Computed properties of BiFeAl2O6 (R3)

The starting structure is that of BiAlO3 (R3c), with half of the Bi replaced by Fe in one ordered arrangement.

We optimised the atoms and lattice with plane-wave PBEsol in GPAW, keeping the symmetry. We then ran the hybrid HSE06 (our DFT code) on the result. For comparison we relaxed it with the machine-learned potential PET-OMat-S.

Computing times, on virtual CPUs of a shared Intel Xeon (Granite Rapids) server
Method | k-points | One run
PBEsol (GPAW) | 8×8×8 | not given
r2SCAN (our DFT code) | 8×8×8 | 2.3 min on 8 CPUs
HSE06 (our DFT code) | 4×4×4 | 3.1 min on 2 CPUs
PET-OMat-S | n/a | under 1 s on 1 CPU
One run is the wall time to compute the 10-atom cell from scratch, at fixed geometry with those k-points, plus any analysis of its bands, orbitals and charges, which differs between methods.

Spin-orbit coupling is left out of the properties listed below, though the crystal holds Bi. Bulk BiFeAl2O6 was computed with parallel spins. At its relaxed geometry under PBEsol, the lower of two antiparallel starts ends about 25 meV per magnetic atom lower, so the moment, gap and stability given are not the ground state's.

The crystal is trigonal (R3). Its primitive cell in POSCAR format:
BiFeAl2O6
1.0
2.5845 1.4922 4.4329
-2.5845 1.4922 4.4329
0 -2.9844 4.4329
O Al Fe Bi
6 2 1 1
Direct
0.8434 0.4536 0.0876
0.5303 0.9418 0.4004
0.4536 0.0876 0.8434
0.4004 0.5303 0.9418
0.9418 0.4004 0.5303
0.0876 0.8434 0.4536
0.7221 0.7221 0.7221
0.217 0.217 0.217
0.5098 0.5098 0.5098
0.987 0.987 0.987

Property | Method and value
Band gap (eV) | PBEsol gives 0.75, HSE06 gives 2.67
Formation energy (eV/atom) | PBEsol gives −2.049
Spin moment per atom (μB) | PBEsol gives 0.50, HSE06 gives 0.50
Volume per atom (Å³) | PBEsol gives 10.26, PET-OMat-S gives 10.56
Bulk modulus (GPa) | PET-OMat-S gives 165

In PBEsol the valence edge is mainly O p; the conduction edge is mainly Fe d.

At 0 K, PET-OMat-S finds no imaginary vibration in a supercell of 80 atoms.